Relaxed structures: MnNi3

A uniaxial stress strained MnNi3 along [001]. Positive strain is tensile. The atoms and the rest of the lattice relaxed, so that the only stress is the imposed one.

MnNi3 (P4/mmm), spin-polarized, relaxed in PBE (VASP):
{"group": "P4/mmm", "cell": {"a": 2.513, "c": 7.085}, "sites": [["Mn", "1d", 0.5, 0.5, 0.5], ["Ni", "1c", 0.5, 0.5, 0], ["Ni", "2g", 0, 0, 0.2481]]}

MnNi3 (P4/mmm), -1.6% uniaxial strain along [001], spin-polarized, relaxed in PBE (VASP):
{"group": "P4/mmm", "cell": {"a": 2.529, "c": 6.972}, "sites": [["Mn", "1d", 0.5, 0.5, 0.5], ["Ni", "1c", 0.5, 0.5, 0], ["Ni", "2g", 0, 0, 0.248]]}

MnNi3 (P4/mmm), -0.8% uniaxial strain along [001], spin-polarized, relaxed in PBE (VASP):
{"group": "P4/mmm", "cell": {"a": 2.521, "c": 7.028}, "sites": [["Mn", "1d", 0.5, 0.5, 0.5], ["Ni", "1c", 0.5, 0.5, 0], ["Ni", "2g", 0, 0, 0.2481]]}

MnNi3 (P4/mmm), +0.8% uniaxial strain along [001], spin-polarized, relaxed in PBE (VASP):
{"group": "P4/mmm", "cell": {"a": 2.505, "c": 7.142}, "sites": [["Mn", "1d", 0.5, 0.5, 0.5], ["Ni", "1c", 0.5, 0.5, 0], ["Ni", "2g", 0, 0, 0.2482]]}

MnNi3 (P4/mmm), +1.6% uniaxial strain along [001], spin-polarized, relaxed in PBE (VASP):
{"group": "P4/mmm", "cell": {"a": 2.498, "c": 7.198}, "sites": [["Mn", "1d", 0.5, 0.5, 0.5], ["Ni", "1c", 0.5, 0.5, 0], ["Ni", "2g", 0, 0, 0.2482]]}

MnNi3 (P4/mmm), +1.6% uniaxial strain along [001], other dimensions held, spin-polarized, relaxed in PBE (VASP):
{"group": "P4/mmm", "cell": {"a": 2.513, "c": 7.198}, "sites": [["Mn", "1d", 0.5, 0.5, 0.5], ["Ni", "1c", 0.5, 0.5, 0], ["Ni", "2g", 0, 0, 0.2479]]}
